Relaxed structures: Ag2HfMoF12

A uniaxial stress strained Ag2HfMoF12 along [010]. Positive strain is tensile. Indices refer to the conventional cell of the ordered crystal (Cmmm). The atoms and the rest of the lattice relaxed, so that the only stress is the imposed one.

Ag2HfMoF12 (Cmmm), relaxed in rev-vdW-DF2 (Quantum ESPRESSO):
{"group": "Cmmm", "cell": {"a": 7.249, "b": 7.268, "c": 9.507}, "sites": [["Ag", "4l", 0, 0.5, 0.3042], ["F", "4g", 0.2439, 0.5, 0], ["F", "4j", 0, 0.2757, 0.5], ["F", "8n", 0, 0.1829, 0.1354], ["F", "8o", 0.193, 0, 0.3478], ["Hf", "2d", 0, 0, 0.5], ["Mo", "2a", 0, 0, 0]]}

Ag2HfMoF12 (Cmmm), -2% uniaxial strain along [010], relaxed in rev-vdW-DF2 (Quantum ESPRESSO):
{"group": "Cmmm", "cell": {"a": 7.125, "b": 7.254, "c": 9.547}, "sites": [["Ag", "4l", 0, 0.5, 0.301], ["F", "4h", 0.219, 0.5, 0.5], ["F", "4i", 0, 0.2559, 0], ["F", "8n", 0, 0.1922, 0.348], ["F", "8o", 0.1865, 0, 0.1351], ["Hf", "2d", 0, 0, 0.5], ["Mo", "2a", 0, 0, 0]]}

Ag2HfMoF12 (Cmmm), -1% uniaxial strain along [010], relaxed in rev-vdW-DF2 (Quantum ESPRESSO):
{"group": "Cmmm", "cell": {"a": 7.198, "b": 7.251, "c": 9.529}, "sites": [["Ag", "4l", 0, 0.5, 0.3026], ["F", "4h", 0.2217, 0.5, 0.5], ["F", "4i", 0, 0.256, 0], ["F", "8n", 0, 0.1926, 0.3479], ["F", "8o", 0.1847, 0, 0.1352], ["Hf", "2d", 0, 0, 0.5], ["Mo", "2a", 0, 0, 0]]}

Ag2HfMoF12 (Cmmm), +1% uniaxial strain along [010], relaxed in rev-vdW-DF2 (Quantum ESPRESSO):
{"group": "Cmmm", "cell": {"a": 7.249, "b": 7.343, "c": 9.499}, "sites": [["Ag", "4l", 0, 0.5, 0.3064], ["F", "4g", 0.2439, 0.5, 0], ["F", "4j", 0, 0.2729, 0.5], ["F", "8n", 0, 0.1811, 0.1355], ["F", "8o", 0.1933, 0, 0.3479], ["Hf", "2d", 0, 0, 0.5], ["Mo", "2a", 0, 0, 0]]}

Ag2HfMoF12 (Cmmm), +2% uniaxial strain along [010], relaxed in rev-vdW-DF2 (Quantum ESPRESSO):
{"group": "Cmmm", "cell": {"a": 7.248, "b": 7.416, "c": 9.488}, "sites": [["Ag", "4l", 0, 0.5, 0.3086], ["F", "4g", 0.244, 0.5, 0], ["F", "4j", 0, 0.2703, 0.5], ["F", "8n", 0, 0.1793, 0.1355], ["F", "8o", 0.1936, 0, 0.3479], ["Hf", "2d", 0, 0, 0.5], ["Mo", "2a", 0, 0, 0]]}

Ag2HfMoF12 (Cmmm), +2% uniaxial strain along [010], other dimensions held, relaxed in rev-vdW-DF2 (Quantum ESPRESSO):
{"group": "Cmmm", "cell": {"a": 7.249, "b": 7.416, "c": 9.509}, "sites": [["Ag", "4l", 0, 0.5, 0.3091], ["F", "4g", 0.244, 0.5, 0], ["F", "4j", 0, 0.2703, 0.5], ["F", "8n", 0, 0.1792, 0.1353], ["F", "8o", 0.1935, 0, 0.3482], ["Hf", "2d", 0, 0, 0.5], ["Mo", "2a", 0, 0, 0]]}
